Relaxed structures: NbWS4

Biaxial strain was applied to NbWS4 in the (0001) plane. Positive strain is tensile. The atoms and the rest of the lattice relaxed, so that the only stress is the imposed one.

NbWS4 (P-6m2), +1.5% biaxial strain in the (0001) plane, relaxed in PBE+D3(BJ) (GPAW):
{"group": "P-6m2", "cell": {"a": 3.272, "c": 11.949}, "sites": [["Nb", "1b", 0, 0, 0.5], ["S", "2g", 0, 0, 0.1282], ["S", "2i", "2/3", "1/3", 0.3683], ["W", "1e", "2/3", "1/3", 0]]}

NbWS4 (P-6m2), +1.5% biaxial strain in the (0001) plane, other dimensions held, relaxed in PBE+D3(BJ) (GPAW):
{"group": "P-6m2", "cell": {"a": 3.272, "c": 11.987}, "sites": [["Nb", "1b", 0, 0, 0.5], ["S", "2g", 0, 0, 0.1279], ["S", "2i", "2/3", "1/3", 0.3687], ["W", "1e", "2/3", "1/3", 0]]}
